Relaxed structures: Au3AgIn3Sb2

In Au3AgIn3Sb2, every Sb atom was replaced by Sn or Bi. Each began in the structure of Au3AgIn3Sb2, and the atoms and the lattice relaxed within its symmetry.

Au3AgIn3Sb2 (C2221), relaxed in PBEsol (doubtful: the result may have an error that comes from the set-up or the analysis):
{"group": "C222_1", "cell": {"a": 6.612, "b": 19.444, "c": 6.57}, "sites": [["Ag", "4b", 0, 0.4154, 0.75], ["Au", "4a", 0.2437, 0, 0], ["Au", "8c", 0.2439, 0.1655, 0.5139], ["In", "4b", 0, 0.0853, 0.25], ["In", "4b", 0, 0.2631, 0.75], ["In", "4b", 0, 0.4265, 0.25], ["Sb", "4b", 0, 0.0825, 0.75], ["Sb", "4b", 0, 0.2514, 0.25]]}

Au3AgIn3Sb2 (C2221), relaxed in HSE06 (doubtful: the result may have an error that comes from the set-up or the analysis):
{"group": "C222_1", "cell": {"a": 6.664, "b": 19.758, "c": 6.59}, "sites": [["Ag", "4b", 0, 0.4149, 0.75], ["Au", "4a", 0.2425, 0, 0], ["Au", "8c", 0.2408, 0.1659, 0.5168], ["In", "4b", 0, 0.086, 0.25], ["In", "4b", 0, 0.2643, 0.75], ["In", "4b", 0, 0.4267, 0.25], ["Sb", "4b", 0, 0.0816, 0.75], ["Sb", "4b", 0, 0.2519, 0.25]]}

Au3AgIn3Sn2 (C2221), relaxed in PBEsol (doubtful: the result may have an error that comes from the set-up or the analysis):
{"group": "C222_1", "cell": {"a": 6.553, "b": 19.27, "c": 6.556}, "sites": [["Ag", "4b", 0, 0.0843, 0.75], ["Au", "4a", 0.2433, 0.5, 0.5], ["Au", "8c", 0.2445, 0.3337, 0.9895], ["In", "4b", 0, 0.0758, 0.25], ["In", "4b", 0, 0.2401, 0.75], ["In", "4b", 0, 0.4151, 0.25], ["Sn", "4b", 0, 0.2486, 0.25], ["Sn", "4b", 0, 0.4165, 0.75]]}

Au3AgIn3Sn2 (C2221), relaxed in HSE06 (doubtful: the result may have an error that comes from the set-up or the analysis):
{"group": "C222_1", "cell": {"a": 6.591, "b": 19.491, "c": 6.606}, "sites": [["Ag", "4b", 0, 0.0843, 0.75], ["Au", "4a", 0.2409, 0.5, 0.5], ["Au", "8c", 0.2425, 0.3331, 0.9888], ["In", "4b", 0, 0.0759, 0.25], ["In", "4b", 0, 0.2397, 0.75], ["In", "4b", 0, 0.4145, 0.25], ["Sn", "4b", 0, 0.2481, 0.25], ["Sn", "4b", 0, 0.4166, 0.75]]}

Au3AgIn3Bi2 (C2221), relaxed in PBEsol (doubtful: the result may have an error that comes from the set-up or the analysis):
{"group": "C222_1", "cell": {"a": 6.729, "b": 19.545, "c": 6.7}, "sites": [["Ag", "4b", 0, 0.418, 0.75], ["Au", "4a", 0.2477, 0.5, 0.5], ["Au", "8c", 0.2463, 0.3369, 0.9982], ["Bi", "4b", 0, 0.0842, 0.75], ["Bi", "4b", 0, 0.2521, 0.25], ["In", "4b", 0, 0.083, 0.25], ["In", "4b", 0, 0.2596, 0.75], ["In", "4b", 0, 0.4261, 0.25]]}

Au3AgIn3Bi2 (C2221), relaxed in HSE06 (doubtful: the result may have an error that comes from the set-up or the analysis):
{"group": "C222_1", "cell": {"a": 6.792, "b": 19.808, "c": 6.742}, "sites": [["Ag", "4b", 0, 0.4167, 0.75], ["Au", "4a", 0.2478, 0.5, 0.5], ["Au", "8c", 0.2494, 0.1639, 0.5008], ["Bi", "4b", 0, 0.0831, 0.75], ["Bi", "4b", 0, 0.2529, 0.25], ["In", "4b", 0, 0.0839, 0.25], ["In", "4b", 0, 0.2606, 0.75], ["In", "4b", 0, 0.426, 0.25]]}

Au3AgIn3Bi2 (C2221), held on the lattice of Au3AgIn3Sb2, relaxed in r2SCAN (doubtful: the result may have an error that comes from the set-up or the analysis):
{"group": "C222_1", "cell": {"a": 6.667, "b": 19.658, "c": 6.598}, "sites": [["Ag", "4b", 0, 0.4176, 0.75], ["Au", "4a", 0.2463, 0.5, 0.5], ["Au", "8c", 0.2465, 0.337, 0.9988], ["Bi", "4b", 0, 0.0835, 0.75], ["Bi", "4b", 0, 0.2518, 0.25], ["In", "4b", 0, 0.083, 0.25], ["In", "4b", 0, 0.2589, 0.75], ["In", "4b", 0, 0.4252, 0.25]]}

Au3AgIn3Bi2 (C2221), held on the lattice of Au3AgIn3Sb2, relaxed in PBEsol (doubtful: the result may have an error that comes from the set-up or the analysis):
{"group": "C222_1", "cell": {"a": 6.611, "b": 19.444, "c": 6.571}, "sites": [["Ag", "4b", 0, 0.4179, 0.75], ["Au", "4a", 0.2472, 0.5, 0.5], ["Au", "8c", 0.246, 0.3368, 0.9986], ["Bi", "4b", 0, 0.0839, 0.75], ["Bi", "4b", 0, 0.2515, 0.25], ["In", "4b", 0, 0.0828, 0.25], ["In", "4b", 0, 0.2584, 0.75], ["In", "4b", 0, 0.4252, 0.25]]}

Au3AgIn3Bi2 (C2221), held on the lattice of Au3AgIn3Sb2, relaxed in HSE06 (doubtful: the result may have an error that comes from the set-up or the analysis):
{"group": "C222_1", "cell": {"a": 6.666, "b": 19.753, "c": 6.589}, "sites": [["Ag", "4b", 0, 0.4165, 0.75], ["Au", "4a", 0.247, 0.5, 0.5], ["Au", "8c", 0.2499, 0.1638, 0.5018], ["Bi", "4b", 0, 0.0827, 0.75], ["Bi", "4b", 0, 0.252, 0.25], ["In", "4b", 0, 0.0836, 0.25], ["In", "4b", 0, 0.2597, 0.75], ["In", "4b", 0, 0.4251, 0.25]]}
